Relaxed structures: LuPd2Ag

In LuPd2Ag, a fraction x of the Ag atoms was replaced by Au. Every composition used one cell of 12 atoms with 3 of these sites, and the atoms and the lattice relaxed.

LuPd2Ag (C2/m), relaxed in r2SCAN:
{"group": "C2/m", "cell": {"a": 5.955, "b": 5.958, "c": 3.883, "beta": 90.07}, "sites": [["Ag", "2b", 0, 0.5, 0], ["Lu", "2a", 0, 0, 0], ["Pd", "4f", 0.25, 0.25, 0.5]]}

LuPd2Ag (C2/m), relaxed in PBEsol:
{"group": "C2/m", "cell": {"a": 5.891, "b": 5.892, "c": 3.87, "beta": 90.09}, "sites": [["Ag", "2b", 0, 0.5, 0], ["Lu", "2a", 0, 0, 0], ["Pd", "4f", 0.25, 0.25, 0.5]]}

LuPd2Ag (C2/m), relaxed in r2SCAN+SOC:
{"group": "C2/m", "cell": {"a": 5.953, "b": 5.955, "c": 3.879, "beta": 90.09}, "sites": [["Ag", "2b", 0, 0.5, 0], ["Lu", "2a", 0, 0, 0], ["Pd", "4f", 0.25, 0.25, 0.5]]}

LuPd2Ag (C2/m), relaxed in HSE06:
{"group": "C2/m", "cell": {"a": 5.998, "b": 6.003, "c": 3.885, "beta": 90.14}, "sites": [["Ag", "2b", 0, 0.5, 0], ["Lu", "2a", 0, 0, 0], ["Pd", "4f", 0.25, 0.25, 0.5]]}

Lu3Pd6Ag2Au (C2/m), relaxed in PBEsol:
{"group": "C2/m", "cell": {"a": 9.754, "b": 5.869, "c": 7.047, "beta": 93.4}, "sites": [["Ag", "4i", 0.1653, 0.5, 0.1642], ["Au", "2c", 0, 0, 0.5], ["Lu", "2d", 0, 0.5, 0.5], ["Lu", "4i", 0.165, 0, 0.1684], ["Pd", "4f", 0.25, 0.25, 0.5], ["Pd", "8j", 0.0846, 0.2496, 0.8334]]}

Lu3Pd6Ag2Au (C2/m), relaxed in r2SCAN+SOC:
{"group": "C2/m", "cell": {"a": 9.813, "b": 5.92, "c": 7.101, "beta": 93.61}, "sites": [["Ag", "4i", 0.165, 0.5, 0.1634], ["Au", "2c", 0, 0, 0.5], ["Lu", "2d", 0, 0.5, 0.5], ["Lu", "4i", 0.1644, 0, 0.1691], ["Pd", "4f", 0.25, 0.25, 0.5], ["Pd", "8j", 0.085, 0.2494, 0.8333]]}

Lu3Pd6Ag2Au (C2/m), relaxed in HSE06:
{"group": "C2/m", "cell": {"a": 9.849, "b": 5.966, "c": 7.135, "beta": 94.0}, "sites": [["Ag", "4i", 0.1648, 0.5, 0.1633], ["Au", "2c", 0, 0, 0.5], ["Lu", "2d", 0, 0.5, 0.5], ["Lu", "4i", 0.1644, 0, 0.1691], ["Pd", "4f", 0.25, 0.25, 0.5], ["Pd", "8j", 0.085, 0.2492, 0.833]]}

Lu3Pd6Ag2Au (C2/m), relaxed in HSE12s:
{"group": "C2/m", "cell": {"a": 9.846, "b": 5.982, "c": 7.141, "beta": 94.25}, "sites": [["Ag", "4i", 0.1646, 0.5, 0.1631], ["Au", "2c", 0, 0, 0.5], ["Lu", "2d", 0, 0.5, 0.5], ["Lu", "4i", 0.1642, 0, 0.1694], ["Pd", "4f", 0.25, 0.25, 0.5], ["Pd", "8j", 0.0852, 0.2491, 0.833]]}

Lu3Pd6AgAu2 (C2/m), relaxed in PBEsol:
{"group": "C2/m", "cell": {"a": 9.781, "b": 5.849, "c": 7.045, "beta": 92.89}, "sites": [["Ag", "2b", 0, 0.5, 0], ["Au", "4i", 0.1679, 0, 0.6693], ["Lu", "2a", 0, 0, 0], ["Lu", "4i", 0.1683, 0.5, 0.6648], ["Pd", "4e", 0.25, 0.25, 0], ["Pd", "8j", 0.0821, 0.2496, 0.3332]]}

Lu3Pd6AgAu2 (C2/m), relaxed in HSE06:
{"group": "C2/m", "cell": {"a": 9.876, "b": 5.937, "c": 7.128, "beta": 93.36}, "sites": [["Ag", "2b", 0, 0.5, 0], ["Au", "4i", 0.1683, 0, 0.6702], ["Lu", "2a", 0, 0, 0], ["Lu", "4i", 0.1689, 0.5, 0.6639], ["Pd", "4e", 0.25, 0.25, 0], ["Pd", "8j", 0.0817, 0.2493, 0.3335]]}

Lu3Pd6AgAu2 (C2/m), relaxed in HSE12s:
{"group": "C2/m", "cell": {"a": 9.874, "b": 5.947, "c": 7.134, "beta": 93.53}, "sites": [["Ag", "2b", 0, 0.5, 0], ["Au", "4i", 0.1685, 0, 0.6703], ["Lu", "2a", 0, 0, 0], ["Lu", "4i", 0.1691, 0.5, 0.6637], ["Pd", "4e", 0.25, 0.25, 0], ["Pd", "8j", 0.0816, 0.2491, 0.3336]]}

LuPd2Au (C2/m), relaxed in r2SCAN:
{"group": "C2/m", "cell": {"a": 5.881, "b": 5.879, "c": 3.974, "beta": 90.05}, "sites": [["Au", "2b", 0, 0.5, 0], ["Lu", "2a", 0, 0, 0], ["Pd", "4f", 0.25, 0.25, 0.5]]}

LuPd2Au (C2/m), relaxed in PBEsol:
{"group": "C2/m", "cell": {"a": 5.835, "b": 5.834, "c": 3.94, "beta": 90.04}, "sites": [["Au", "2b", 0, 0.5, 0], ["Lu", "2a", 0, 0, 0], ["Pd", "4f", 0.25, 0.25, 0.5]]}

LuPd2Au (C2/m), relaxed in r2SCAN+SOC:
{"group": "C2/m", "cell": {"a": 5.872, "b": 5.871, "c": 3.968, "beta": 90.04}, "sites": [["Au", "2b", 0, 0.5, 0], ["Lu", "2a", 0, 0, 0], ["Pd", "4f", 0.25, 0.25, 0.5]]}

LuPd2Au (C2/m), relaxed in HSE06:
{"group": "C2/m", "cell": {"a": 5.914, "b": 5.913, "c": 3.966, "beta": 90.09}, "sites": [["Au", "2b", 0, 0.5, 0], ["Lu", "2a", 0, 0, 0], ["Pd", "4f", 0.25, 0.25, 0.5]]}

LuPd2Au (C2/m), relaxed in HSE12s:
{"group": "C2/m", "cell": {"a": 5.923, "b": 5.921, "c": 3.962, "beta": 90.1}, "sites": [["Au", "2b", 0, 0.5, 0], ["Lu", "2a", 0, 0, 0], ["Pd", "4f", 0.25, 0.25, 0.5]]}
